Relaxed structures: KLaMoO4

In KLaMoO4, one Mo atom in 4 was replaced by Ga, In or Bi. All runs used one cell of 28 atoms, in which the atoms and the lattice relaxed.

Ga substituting for Mo in KLaMoO4 (P4/nmm), 1 in 4, spin-polarized, relaxed in PBEsol:
28
Lattice="-3.9151 3.9151 0 -3.9151 -3.9151 0 3.9151 0 13.161" pbc="T T T"
O -5.873 0 0.812
O -1.958 0 0.919
La -3.915 -1.958 1.411
La -3.915 1.958 1.411
O -1.958 -1.966 2.903
O -3.923 0 2.903
O 0.008 0 2.903
O -1.958 1.966 2.903
Mo -1.958 0 3.298
Ga -5.873 0 3.456
O -1.958 0 5.075
O -5.873 0 5.251
K -3.915 -1.958 5.382
K -3.915 1.958 5.382
K 1.958 0 7.811
K -1.958 0 7.878
O 0 -1.958 8.103
O 0 1.958 8.103
Mo 0 -1.958 9.952
Mo 0 1.958 9.952
O -1.958 -1.964 10.137
O -3.921 0 10.137
O 0.006 0 10.137
O -1.958 1.964 10.137
La -1.958 0 11.77
La 1.958 0 11.772
O 0 -1.958 12.177
O 0 1.958 12.177

In substituting for Mo in KLaMoO4 (P4/nmm), 1 in 4, spin-polarized, relaxed in PBEsol:
28
Lattice="-3.9466 3.9466 0 -3.9466 -3.9466 0 3.9466 0 13.3897" pbc="T T T"
O -5.92 0 0.778
O -1.973 0 0.808
La -3.947 -1.973 1.343
La -3.947 1.973 1.343
O -1.973 -1.906 2.835
O -3.879 0 2.835
O -0.068 0 2.835
O -1.973 1.906 2.835
Mo -1.973 0 3.343
In -5.92 0 3.525
O -1.973 0 5.116
O -5.92 0 5.525
K -3.947 -1.973 5.64
K -3.947 1.973 5.64
K -1.973 0 8.122
K 1.973 0 8.075
O 0 -1.973 8.298
O 0 1.973 8.298
Mo 0 -1.973 10.155
Mo 0 1.973 10.155
O -1.973 -1.973 10.333
O -3.946 0 10.333
O -0.001 0 10.333
O -1.973 1.973 10.333
La -1.973 0 11.945
La 1.973 0 11.942
O 0 -1.973 12.366
O 0 1.973 12.366

Bi substituting for Mo in KLaMoO4 (P4/nmm), 1 in 4, spin-polarized, relaxed in PBEsol:
28
Lattice="-3.9707 3.9707 0 -3.9707 -3.9707 0 3.9707 0 13.7332" pbc="T T T"
O -5.956 0 0.698
O -1.985 0 0.706
La -3.971 -1.985 1.268
La -3.971 1.985 1.268
O -1.985 -1.86 2.783
O -3.845 0 2.783
O -0.126 0 2.783
O -1.985 1.86 2.783
Mo -1.985 0 3.361
Bi -5.956 0 3.67
O -1.985 0 5.139
O -5.956 0 5.777
K -3.971 -1.985 6.001
K -3.971 1.985 6.001
K 1.985 0 8.437
K -1.985 0 8.511
O 0 -1.985 8.579
O 0 1.985 8.579
Mo 0 -1.985 10.455
Mo 0 1.985 10.455
O -1.985 -1.984 10.622
O -3.969 0 10.622
O -0.002 0 10.622
O -1.985 1.984 10.622
La -1.985 0 12.216
La 1.985 0 12.208
O 0 -1.985 12.659
O 0 1.985 12.659
